Relaxed structures: WMoO6

Hydrostatic pressure was applied to WMoO6. The atoms and the lattice relaxed at each pressure.

WMoO6 (P4cc), at 2.5 GPa, relaxed in PBEsol (VASP):
{"group": "P4cc", "cell": {"a": 5.148, "c": 7.858}, "sites": [["Mo", "2a", 0, 0, 0.2119], ["O", "2a", 0, 0, 0.4932], ["O", "2b", 0.5, 0.5, 0.0093], ["O", "8d", 0.1893, 0.3086, 0.7503], ["W", "2b", 0.5, 0.5, 0.2842]]}

WMoO6 (P4cc), at 5 GPa, relaxed in PBEsol (VASP):
{"group": "P4cc", "cell": {"a": 5.104, "c": 7.801}, "sites": [["Mo", "2a", 0, 0, 0.2117], ["O", "2a", 0, 0, 0.4913], ["O", "2b", 0.5, 0.5, 0.011], ["O", "8d", 0.1825, 0.3153, 0.7504], ["W", "2b", 0.5, 0.5, 0.2842]]}

WMoO6 (P4cc), at 7.5 GPa, relaxed in PBEsol (VASP):
{"group": "P4cc", "cell": {"a": 5.066, "c": 7.755}, "sites": [["Mo", "2a", 0, 0, 0.2113], ["O", "2a", 0, 0, 0.4897], ["O", "2b", 0.5, 0.5, 0.0125], ["O", "8d", 0.1773, 0.3202, 0.7505], ["W", "2b", 0.5, 0.5, 0.2844]]}
